Relaxed structures: In3GaTe2Se2

A uniaxial stress strained In3GaTe2Se2 along [1-100]. Positive strain is tensile. The atoms and the rest of the lattice relaxed, so that the only stress is the imposed one.

In3GaTe2Se2 (P3m1), -0.5% uniaxial strain along [1-100], relaxed in PBE+D3(BJ) (GPAW):
{"group": "Cm", "cell": {"a": 7.073, "b": 4.11, "c": 16.911, "beta": 90.0}, "sites": [["Ga", "2a", 0.4998, 0.5, 0.1684], ["In", "2a", 0, 0, 0.3224], ["In", "2a", 0.1667, 0.5, 0.6686], ["In", "2a", 0.1668, 0.5, 0.8336], ["Se", "2a", 0.0008, 0, 0.5949], ["Se", "2a", 0.0009, 0, 0.9075], ["Te", "2a", 0.1658, 0.5, 0.4116], ["Te", "2a", 0.1658, 0.5, 0.0929]]}

In3GaTe2Se2 (P3m1), +0.5% uniaxial strain along [1-100], relaxed in PBE+D3(BJ) (GPAW):
{"group": "Cm", "cell": {"a": 7.144, "b": 4.099, "c": 16.872, "beta": 90.0}, "sites": [["Ga", "2a", 0.4998, 0.5, 0.1682], ["In", "2a", 0, 0, 0.3227], ["In", "2a", 0.3334, 0, 0.6684], ["In", "2a", 0.3334, 0, 0.8338], ["Se", "2a", 0.0008, 0, 0.595], ["Se", "2a", 0.0008, 0, 0.9074], ["Te", "2a", 0.3324, 0, 0.4115], ["Te", "2a", 0.3325, 0, 0.093]]}

In3GaTe2Se2 (P3m1), +1% uniaxial strain along [1-100], relaxed in PBE+D3(BJ) (GPAW):
{"group": "Cm", "cell": {"a": 7.18, "b": 4.094, "c": 16.851, "beta": 90.0}, "sites": [["Ga", "2a", 0.4996, 0.5, 0.8319], ["In", "2a", 0.0001, 0, 0.6772], ["In", "2a", 0.3335, 0, 0.3317], ["In", "2a", 0.3335, 0, 0.1661], ["Se", "2a", 0.0016, 0, 0.4049], ["Se", "2a", 0.0017, 0, 0.0927], ["Te", "2a", 0.3316, 0, 0.5885], ["Te", "2a", 0.3317, 0, 0.907]]}

In3GaTe2Se2 (P3m1), +1% uniaxial strain along [1-100], other dimensions held, relaxed in PBE+D3(BJ) (GPAW):
{"group": "Cm", "cell": {"a": 7.18, "b": 4.104, "c": 16.892, "beta": 90.0}, "sites": [["Ga", "2a", 0.4997, 0.5, 0.8317], ["In", "2a", 0.0001, 0, 0.6773], ["In", "2a", 0.3335, 0, 0.3316], ["In", "2a", 0.3335, 0, 0.1662], ["Se", "2a", 0.0013, 0, 0.4045], ["Se", "2a", 0.0013, 0, 0.0931], ["Te", "2a", 0.332, 0, 0.5889], ["Te", "2a", 0.332, 0, 0.9066]]}
